Relaxed structures: YSc2GaN4

One point defect at a time was put into YSc2GaN4: Y-on-Ga antisite; Y vacancy; Sc-on-Y antisite. The perfect cell has 32 atoms. Its lattice was held, and the atoms relaxed.

A neutral Y-on-Ga antisite in YSc2GaN4 (R3m), 32-atom cell, relaxed in PBE (VASP):
{"group": "R3m", "cell": {"a": 6.497, "c": 31.177}, "sites": [["Ga", "9b", 0.0011, 0.5005, 0.7518], ["N", "3a", 0, 0, 0.1231], ["N", "3a", 0, 0, 0.3826], ["N", "3a", 0, 0, 0.6221], ["N", "3a", 0, 0, 0.8736], ["N", "9b", 0.0031, 0.5015, 0.8737], ["N", "9b", 0.0085, 0.5042, 0.1274], ["N", "9b", 0.1675, 0.335, 0.955], ["N", "9b", 0.1703, 0.3407, 0.7116], ["Sc", "3a", 0, 0, 0.2474], ["Sc", "3a", 0, 0, 0.498], ["Sc", "9b", 0.0003, 0.5001, 0.2471], ["Sc", "9b", 0.1688, 0.3376, 0.8328], ["Y", "3a", 0, 0, 0.0003], ["Y", "3a", 0, 0, 0.7532], ["Y", "9b", 0.0021, 0.5011, 0.0007]]}

A neutral Y vacancy in YSc2GaN4 (R3m), 32-atom cell, relaxed in PBE (VASP):
{"group": "R3m", "cell": {"a": 6.497, "c": 31.177}, "sites": [["Ga", "3a", 0, 0, 0.7522], ["Ga", "9b", 0.0164, 0.5082, 0.7489], ["N", "3a", 0, 0, 0.1247], ["N", "3a", 0, 0, 0.3811], ["N", "3a", 0, 0, 0.6231], ["N", "3a", 0, 0, 0.8736], ["N", "9b", 0.0004, 0.5002, 0.126], ["N", "9b", 0.0095, 0.5048, 0.3848], ["N", "9b", 0.1677, 0.3353, 0.2053], ["N", "9b", 0.1745, 0.349, 0.9526], ["Sc", "3a", 0, 0, 0.2467], ["Sc", "3a", 0, 0, 0.4972], ["Sc", "9b", 0.0012, 0.5006, 0.4971], ["Sc", "9b", 0.1701, 0.3401, 0.5825], ["Y", "9b", 0.001, 0.5005, 0.0024]]}

A neutral Sc-on-Y antisite in YSc2GaN4 (R3m), 32-atom cell, relaxed in PBE (VASP):
{"group": "R3m", "cell": {"a": 6.497, "c": 31.177}, "sites": [["Ga", "3a", 0, 0, 0.7542], ["Ga", "9b", 0.0083, 0.5042, 0.7507], ["N", "3a", 0, 0, 0.1243], ["N", "3a", 0, 0, 0.3815], ["N", "3a", 0, 0, 0.6228], ["N", "3a", 0, 0, 0.8731], ["N", "9b", 0.0015, 0.5007, 0.8732], ["N", "9b", 0.0078, 0.5039, 0.6238], ["N", "9b", 0.1684, 0.3368, 0.4572], ["N", "9b", 0.1735, 0.3469, 0.7134], ["Sc", "3a", 0, 0, 0.2477], ["Sc", "3a", 0, 0, 0.4961], ["Sc", "3a", 0, 0, 0.999], ["Sc", "9b", 0.1667, 0.3335, 0.5811], ["Sc", "9b", 0.167, 0.334, 0.8311], ["Y", "9b", 0.1671, 0.3342, 0.3365]]}
